Crystal record: SnB2O3Br2 (P31m)

SnB2O3Br2 was built from SnB2O3F2 (P31m) by replacing F by Br.

How was it computed?
The geometry is from r2SCAN+rVV10 (our DFT code, 500 eV cutoff) under symmetry constraints. Single-point runs followed with the hybrid HSE06 (VASP). Values from rVV10 (our DFT code) follow a separate relaxation.

Computing times, on virtual CPUs of a shared Intel Xeon server
Method | k-points | One run
r2SCAN+rVV10 (our DFT code) | 6×6×5 | 38 s on 1 CPU
r2SCAN+rVV10 (VASP) | 6×6×5 | not given
rVV10 (our DFT code) | 6×6×5 | 33 s on 1 CPU
SCAN+rVV10 (VASP) | 6×6×5 | not given
r2SCAN (our DFT code) | 6×6×5 | 26 s on 1 CPU
RS-DDH+SOC (our DFT code) | 4×4×3 | 3.4 min on 2 CPUs
HSE06 (VASP) | 4×4×4 | not given
RPA@r2SCAN (VASP) | n/a | not given
One run is the wall time to compute the 8-atom cell from scratch, at fixed geometry with those k-points, plus any analysis of its bands, orbitals and charges, which differs between methods. One run of RS-DDH+SOC (our DFT code) leaves out the run for its permittivity. Semilocal runs correct the energies, forces and stresses of HSE06 (VASP) for a coarse k-mesh, and a single run's time leaves them out. The RPA's time for a cell covers about twenty starts of its program, on the primitive cell and several k-meshes, which count as one run.

The cell's proportions changed by 28% as it relaxed. A machine-learned potential finds that this structure, once disturbed, distorts and gains at least 266 meV per atom. The formation energy's elemental references include the Br2 molecule. The HSE06 k-mesh is coarse, which can put its gap about 0.05 eV off.

Where are the atoms?
The crystal is trigonal (P31m). Its primitive cell in POSCAR format:
SnB2O3Br2
1.0
4.8501 0 0
-2.425 4.2003 0
0 0 6.421
B O Br Sn
2 3 2 1
Direct
0.3333 0.6667 0.344
0.6667 0.3333 0.344
0.532 0 0.3364
0 0.532 0.3364
0.468 0.468 0.3364
0.3333 0.6667 0.8209
0.6667 0.3333 0.8209
0 0 0.9693

What does the calculation predict?
Property | r2SCAN+rVV10 | HSE06 | rVV10
Band gap (eV) | 0.68 | 1.20 | 0.22
Formation energy (eV/atom) | −1.518 | n/a | −1.508
Volume per atom (Å³) | 16.35 | n/a | 16.91
Bulk modulus (GPa) | n/a | n/a | 48
Harmonic-mean electron mass (m_e) | 1.503 | 1.403 | n/a

In r2SCAN+rVV10 the gap is indirect; the valence edge is mainly Br p; the conduction edge is mainly Sn p. Local-orbital vdW-DF2 in the program SIESTA disagrees on the volume per atom, giving 18.30 Å³.

What is known of its stability?
At 0 K, r2SCAN+rVV10 finds it unstable, with imaginary vibration at the zone centre (down to 111i cm⁻¹). The RPA's numerical error is about 5 meV per atom in a crystal with a clear gap and 15 in one without, or at times three times that, so it doesn't resolve smaller differences. In RPA@r2SCAN (VASP), at the r2SCAN+rVV10 geometry, this crystal's formation energy from the elements is −1.473 eV/atom.